Relaxed structures: TiAl

In TiAl, one Ti atom in 18 was replaced by V or Nb. All runs used one cell of 36 atoms, in which the atoms and the lattice relaxed.

TiAl (P-3m1), relaxed in PBE (VASP):
{"group": "P-3m1", "cell": {"a": 2.955, "c": 8.936}, "sites": [["Al", "2d", "1/3", "2/3", 0.8766], ["Ti", "2d", "1/3", "2/3", 0.3758]]}

V substituting for Ti in TiAl (P-3m1), 1 in 18, relaxed in PBE (VASP):
{"group": "R3m", "cell": {"a": 8.839, "c": 26.769}, "sites": [["Al", "3a", 0, 0, 0.0702], ["Al", "3a", 0, 0, 0.4035], ["Al", "3a", 0, 0, 0.7362], ["Al", "9b", 0.1089, 0.2178, 0.1535], ["Al", "9b", 0.1105, 0.5553, 0.1525], ["Al", "9b", 0.1107, 0.2213, 0.8185], ["Al", "18c", 0.0004, 0.3334, 0.0699], ["Ti", "3a", 0, 0, 0.5696], ["Ti", "3a", 0, 0, 0.9024], ["Ti", "9b", 0.1093, 0.2186, 0.3183], ["Ti", "9b", 0.1101, 0.2203, 0.9862], ["Ti", "9b", 0.111, 0.5555, 0.3189], ["Ti", "18c", 0.0003, 0.3355, 0.5696], ["V", "3a", 0, 0, 0.2372]]}

Nb substituting for Ti in TiAl (P-3m1), 1 in 18, relaxed in PBE (VASP):
{"group": "R3m", "cell": {"a": 8.87, "c": 26.841}, "sites": [["Al", "3a", 0, 0, 0.2635], ["Al", "3a", 0, 0, 0.5967], ["Al", "3a", 0, 0, 0.9305], ["Al", "9b", 0.2216, 0.1108, 0.1811], ["Al", "9b", 0.222, 0.111, 0.5145], ["Al", "9b", 0.2222, 0.4444, 0.5143], ["Al", "18c", 0.0003, 0.3328, 0.93], ["Nb", "3a", 0, 0, 0.7637], ["Ti", "3a", 0, 0, 0.0972], ["Ti", "3a", 0, 0, 0.4306], ["Ti", "9b", 0.2211, 0.1106, 0.3475], ["Ti", "9b", 0.2215, 0.443, 0.3468], ["Ti", "9b", 0.2221, 0.4441, 0.6811], ["Ti", "18c", 0.0002, 0.3358, 0.7637]]}
